Relaxed structures: Ge2SnSiO8

One point defect at a time was put into Ge2SnSiO8: O vacancy (site 2 of 8); O vacancy (site 7 of 8); Si-on-Ge antisite (site 1 of 2). The perfect cell has 36 atoms. Its lattice was held, and the atoms relaxed.

A neutral O vacancy (site 2 of 8) in Ge2SnSiO8 (P1), 36-atom cell, relaxed in PBEsol:
35
Lattice="4.5217 -7.7476 -0.0663 4.564 7.7727 0.003 -0.077 -5.1349 8.7274" pbc="T T T"
Ge 7.326 -2.835 0.316
O 6.242 -1.43 0.421
Ge 2.932 0.028 0.414
O 6.271 3.865 0.444
Ge 2.951 -5.161 0.461
O 1.891 1.434 0.616
O 7.803 -3.29 1.954
O 3.124 -0.708 1.993
O 3.026 -5.799 2.083
Sn 7.695 -2.572 3.76
O 6.316 -1.21 3.842
Sn 3.118 0.053 3.785
O 6.269 -6.336 3.876
Sn 3.06 -5.125 3.903
O 1.686 -3.795 4.204
O 4.788 0.824 4.422
O 4.703 -9.478 4.517
O 4.729 -4.321 4.494
Si 6.083 -5.119 4.948
O 7.325 -4.073 4.934
Si 6.118 0.002 4.914
O 2.795 -6.723 4.962
O 2.794 -1.429 4.99
Si 1.543 -2.457 5.127
O 5.961 -5.787 6.437
O 5.981 -0.672 6.399
O 1.485 -2.894 6.699
Ge 5.806 -0.012 8.011
O 2.228 -6.332 8.057
Ge 5.921 -5.189 8.083
O 7.117 -3.903 8.154
O 4.122 0.433 8.241
Ge 1.479 -2.274 8.346
O 4.361 -4.473 8.481
O 4.353 -9.499 8.676

A neutral O vacancy (site 7 of 8) in Ge2SnSiO8 (P1), 36-atom cell, relaxed in PBEsol:
35
Lattice="4.5217 -7.7476 -0.0663 4.564 7.7727 0.003 -0.077 -5.1349 8.7274" pbc="T T T"
Ge 3.032 -5.143 0.361
Ge 7.551 -2.532 0.424
O 6.389 3.908 0.445
O 6.37 -1.233 0.509
Ge 3.055 0.05 0.503
O 1.851 1.337 0.507
O 3.103 -5.856 1.959
O 7.65 -3.293 1.996
O 3.208 -0.621 2.088
Sn 2.974 -5.117 3.747
Sn 7.611 -2.637 3.822
O 1.59 -3.777 3.922
O 6.389 -6.523 3.993
O 6.186 -1.309 3.984
Sn 3.438 0.031 3.952
O 4.679 -4.528 4.443
O 4.616 -9.501 4.505
O 2.267 -6.57 4.826
O 7.252 -4.167 4.945
O 2.757 -1.552 4.902
Si 6.049 -5.272 4.953
Si 1.488 -2.519 4.978
Si 5.86 -0.061 4.954
O 5.881 -5.816 6.491
O 1.376 -3.172 6.483
O 5.719 -0.504 6.506
O 7.15 -3.812 7.985
O 2.593 -6.381 8.084
Ge 5.945 -5.089 8.078
Ge 1.444 -2.508 8.097
O 2.614 -1.195 8.065
Ge 5.943 0.138 8.136
O 4.443 -9.524 8.543
O 4.447 -4.336 8.592
O 4.451 0.856 8.712

A neutral Si-on-Ge antisite (site 1 of 2) in Ge2SnSiO8 (P1), 36-atom cell, relaxed in PBEsol:
36
Lattice="4.5217 -7.7476 -0.0663 4.564 7.7727 0.003 -0.077 -5.1349 8.7274" pbc="T T T"
Ge 3.004 -5.082 0.368
Ge 7.624 -2.522 0.391
Ge 3.036 0.011 0.446
O 6.438 4.027 0.369
O 6.477 -1.193 0.459
O 1.873 1.327 0.549
O 3.026 -5.819 1.95
O 7.695 -3.219 1.99
O 3.195 -0.705 2.03
Sn 2.991 -5.186 3.787
Sn 7.557 -2.586 3.821
Sn 3.036 -0.033 3.845
O 6.132 -6.476 3.924
O 1.59 -3.866 4.004
O 6.127 -1.306 4.085
O 4.643 -4.393 4.443
O 4.62 -9.55 4.513
O 4.655 0.806 4.52
O 2.714 -6.764 4.87
Si 5.982 -5.198 4.927
O 7.253 -4.191 4.856
O 2.716 -1.589 4.949
Si 1.451 -2.604 5.029
Si 5.998 0.022 5.024
O 5.875 -5.773 6.456
O 1.36 -3.2 6.55
O 5.885 -0.428 6.585
Ge 5.971 -5.062 8.049
O 7.105 -3.723 7.958
O 2.496 -6.427 8.105
O 2.626 -1.209 8.077
Si 5.972 0.13 8.107
Ge 1.445 -2.505 8.152
O 4.464 -9.513 8.614
O 4.438 -4.386 8.575
O 4.553 0.746 8.632
